Relaxed structures: SrCrO2

In SrCrO2, one Cr atom in 8 was replaced by Sb or Au. All runs used one cell of 32 atoms, in which the atoms and the lattice relaxed.

SrCrO2 (P4/mmm), spin-polarized, relaxed in PBE (GPAW):
{"group": "P4/mmm", "cell": {"a": 3.979, "c": 3.471}, "sites": [["Cr", "1a", 0, 0, 0], ["O", "2f", 0, 0.5, 0], ["Sr", "1d", 0.5, 0.5, 0.5]]}

Sb substituting for Cr in SrCrO2 (P4/mmm), 1 in 8, spin-polarized, relaxed in PBE (GPAW):
{"group": "I4/mmm", "cell": {"a": 8.075, "c": 13.85}, "sites": [["Cr", "2b", 0, 0, 0.5], ["Cr", "4c", 0, 0.5, 0], ["Cr", "4d", 0, 0.5, 0.25], ["Cr", "4e", 0, 0, 0.2448], ["O", "8i", 0, 0.266, 0], ["O", "8j", 0, 0.2496, 0.5], ["O", "16n", 0, 0.2506, 0.2489], ["Sb", "2a", 0, 0, 0], ["Sr", "16m", 0.2453, 0.2453, 0.3731]]}

Au substituting for Cr in SrCrO2 (P4/mmm), 1 in 8, spin-polarized, relaxed in PBE (GPAW):
{"group": "I4/mmm", "cell": {"a": 8.076, "c": 13.808}, "sites": [["Au", "2a", 0, 0, 0], ["Cr", "2b", 0, 0, 0.5], ["Cr", "4c", 0, 0.5, 0], ["Cr", "4d", 0, 0.5, 0.25], ["Cr", "4e", 0, 0, 0.2552], ["O", "8i", 0, 0.268, 0], ["O", "8j", 0, 0.25, 0.5], ["O", "16n", 0, 0.2501, 0.2507], ["Sr", "16m", 0.2497, 0.2497, 0.3745]]}
